Orthorhombic ScGa2AlN4 from first principles

This crystal was derived from ScIn2AlN4 (Cmmm; itself made from ScN by substitution) by replacing In by Ga.

PBEsol: plane-wave DFT (VASP), gave the structure
PET-OMAD-S: machine-learned potential, relaxed for itself
PBE: all-electron DFT (FLEUR), at the PBEsol geometry

Computing times, on virtual CPUs of a shared server
Method | k-points | One run
PBEsol (VASP) | 7×7×12 | not given
PBE (FLEUR) | 7×7×12 | 5.5 min on 2 CPUs
PET-OMAD-S | n/a | under 1 s on 1 CPU
One run is the wall time to compute the 8-atom cell from scratch, at fixed geometry with those k-points, plus any analysis of its bands, orbitals and charges, which differs between methods.

Band gap (eV): PBEsol gives 0.35, PBE gives 0.45
Formation energy (eV/atom): PBEsol gives −0.925, PET-OMAD-S gives −0.925
Volume per atom (Å³): PBEsol gives 9.60, PET-OMAD-S gives 9.61
Bulk modulus (GPa): PET-OMAD-S gives 218
Highest TO phonon at Γ (cm⁻¹): PBEsol gives 681, PET-OMAD-S gives 651

In PBEsol the gap is indirect; the valence edge is mainly N p; the conduction edge is mainly Ga s.

At 0 K, PBEsol finds no imaginary vibration at the zone centre.

Orthorhombic, Cmmm (No. 65), with a = 6.016 Å, b = 8.463 Å, c = 3.017 Å
N 4i (0, 0.261, 0), 4h (0.264, 0, 1/2)
Al 2b (0, 1/2, 0)
Sc 2a (0, 0, 0)
Ga 4f (1/4, 1/4, 1/2)

Sc has 6 N at 2.19 to 2.21 Å; Al has 6 N at 2.02 to 2.07 Å; Ga has 6 N at 2.12 to 2.13 Å.